Relaxed structures: HfZr2N3

A uniaxial stress strained HfZr2N3 along [001]. Positive strain is tensile. The atoms and the rest of the lattice relaxed, so that the only stress is the imposed one.

HfZr2N3 (I4/mmm), -1.6% uniaxial strain along [001], relaxed in PBEsol (VASP):
{"group": "I4/mmm", "cell": {"a": 3.215, "c": 13.384}, "sites": [["Hf", "2b", 0, 0, 0.5], ["N", "2a", 0, 0, 0], ["N", "4e", 0, 0, 0.3369], ["Zr", "4e", 0, 0, 0.1688]]}

HfZr2N3 (I4/mmm), -0.8% uniaxial strain along [001], relaxed in PBEsol (VASP):
{"group": "I4/mmm", "cell": {"a": 3.21, "c": 13.493}, "sites": [["Hf", "2b", 0, 0, 0.5], ["N", "2a", 0, 0, 0], ["N", "4e", 0, 0, 0.3373], ["Zr", "4e", 0, 0, 0.1691]]}

HfZr2N3 (I4/mmm), +0.8% uniaxial strain along [001], relaxed in PBEsol (VASP):
{"group": "I4/mmm", "cell": {"a": 3.202, "c": 13.711}, "sites": [["Hf", "2b", 0, 0, 0.5], ["N", "2a", 0, 0, 0], ["N", "4e", 0, 0, 0.3379], ["Zr", "4e", 0, 0, 0.1696]]}

HfZr2N3 (I4/mmm), +1.6% uniaxial strain along [001], relaxed in PBEsol (VASP):
{"group": "I4/mmm", "cell": {"a": 3.198, "c": 13.819}, "sites": [["Hf", "2b", 0, 0, 0.5], ["N", "2a", 0, 0, 0], ["N", "4e", 0, 0, 0.3383], ["Zr", "4e", 0, 0, 0.1699]]}

HfZr2N3 (I4/mmm), +1.6% uniaxial strain along [001], other dimensions held, relaxed in PBEsol (VASP):
{"group": "I4/mmm", "cell": {"a": 3.206, "c": 13.819}, "sites": [["Hf", "2b", 0, 0, 0.5], ["N", "2a", 0, 0, 0], ["N", "4e", 0, 0, 0.3383], ["Zr", "4e", 0, 0, 0.1699]]}
